Relaxed structures: IrNi7

A uniaxial stress strained IrNi7 along [001]. Positive strain is tensile. The atoms and the rest of the lattice relaxed, so that the only stress is the imposed one.

IrNi7 (Fm-3m), -1.5% uniaxial strain along [001], spin-polarized, relaxed in PBEsol (VASP):
{"group": "I4/mmm", "cell": {"a": 5.012, "c": 6.941}, "sites": [["Ir", "2b", 0, 0, 0.5], ["Ni", "2a", 0, 0, 0], ["Ni", "4c", 0, 0.5, 0], ["Ni", "8f", 0.25, 0.25, 0.25]]}

IrNi7 (Fm-3m), +1.5% uniaxial strain along [001], spin-polarized, relaxed in PBEsol (VASP):
{"group": "I4/mmm", "cell": {"a": 4.956, "c": 7.152}, "sites": [["Ir", "2b", 0, 0, 0.5], ["Ni", "2a", 0, 0, 0], ["Ni", "4c", 0, 0.5, 0], ["Ni", "8f", 0.25, 0.25, 0.25]]}

IrNi7 (Fm-3m), +3% uniaxial strain along [001], spin-polarized, relaxed in PBEsol (VASP):
{"group": "I4/mmm", "cell": {"a": 4.931, "c": 7.258}, "sites": [["Ir", "2b", 0, 0, 0.5], ["Ni", "2a", 0, 0, 0], ["Ni", "4c", 0, 0.5, 0], ["Ni", "8f", 0.25, 0.25, 0.25]]}

IrNi7 (Fm-3m), +3% uniaxial strain along [001], other dimensions held, spin-polarized, relaxed in PBEsol (VASP):
{"group": "I4/mmm", "cell": {"a": 4.983, "c": 7.258}, "sites": [["Ir", "2b", 0, 0, 0.5], ["Ni", "2a", 0, 0, 0], ["Ni", "4c", 0, 0.5, 0], ["Ni", "8f", 0.25, 0.25, 0.25]]}
